Crystal record: Hf2Pt2S3Se5 (P3m1)

The starting structure is that of PtSe2 (P-3m1), with 3/8 of the Se replaced by S and 1/2 of the Pt replaced by Hf in one ordered arrangement.

Method
VASP relaxed the cell in HSE06+D3, with PBE PAW potentials (S, Se, Hf_pv, Pt), a 450 eV cutoff, Gaussian smearing of 0.02 eV, 25% exact exchange screened at 0.2 1/Å, and energies, forces and stresses corrected to twice the k-points along each axis by r2SCAN's change. A copy was also relaxed with r2SCAN+D3(BJ) (VASP).

Computing times, on virtual CPUs of a shared AMD EPYC server
Method | k-points | One run
HSE06+D3 (VASP) | 4×4×1 | not given
r2SCAN+D3(BJ) (VASP) | 8×8×1 | not given
GLLB-SC (GPAW) | 8×8×1 | 2.3 min on 2 CPUs
HLE17 (VASP) | 8×8×1 | not given
r2SCANh (VASP) | 5×5×1 | not given
One run is the wall time to compute the 12-atom cell from scratch, at fixed geometry with those k-points, plus any analysis of its bands, orbitals and charges, which differs between methods. Semilocal runs correct the energies, forces and stresses of HSE06+D3 (VASP) for a coarse k-mesh, and a single run's time leaves them out.

Spin-orbit coupling is left out of the properties listed below, though the crystal holds Pt. The formation energy's elemental references include the S8 molecule. HSE06+D3 (VASP): In tests on layered crystals, this functional mostly had a layer's own lattice within 1%, but put the layers 2 to 3% too far apart. The HSE06+D3 k-mesh is coarse, which can put its gap about 0.05 eV off.

Properties
Property | HSE06+D3 | r2SCAN+D3(BJ)
Band gap (eV) | 0.82 | 0.46
Formation energy (eV/atom) | n/a | −1.085
Volume per atom (Å³) | 22.57 | 22.37

In HSE06+D3 the gap is indirect; the conduction edge is mainly Hf d. Rev-vdW-DF2 in the program VASP disagrees on the band gap, giving 0.10 eV. Local-orbital LDA in the program GPAW disagrees on the band gap, giving 0.16 eV.

Stability
At 0 K, the machine-learned potential PET-MAD-S 1.6+D3(BJ) finds no imaginary vibration in a supercell of 48 atoms.

Structure
data_Hf2Pt2S3Se5
_symmetry_space_group_name_H-M 'P3m1'
_symmetry_Int_Tables_number 156
_cell_length_a 3.659
_cell_length_b 3.659
_cell_length_c 23.367
_cell_angle_alpha 90
_cell_angle_beta 90
_cell_angle_gamma 120
loop_
_atom_site_label
_atom_site_fract_x
_atom_site_fract_y
_atom_site_fract_z
S1 0.6667 0.3333 0.1946
S2 0.3333 0.6667 0.0675
S3 0.3333 0.6667 0.5609
Se1 0.6667 0.3333 0.4324
Se2 0.3333 0.6667 0.2997
Se3 0.6667 0.3333 0.6944
Se4 0.6667 0.3333 0.9391
Se5 0.3333 0.6667 0.8067
Hf1 0 0 0.0081
Hf2 0 0 0.5014
Pt1 0 0 0.2446
Pt2 0 0 0.7506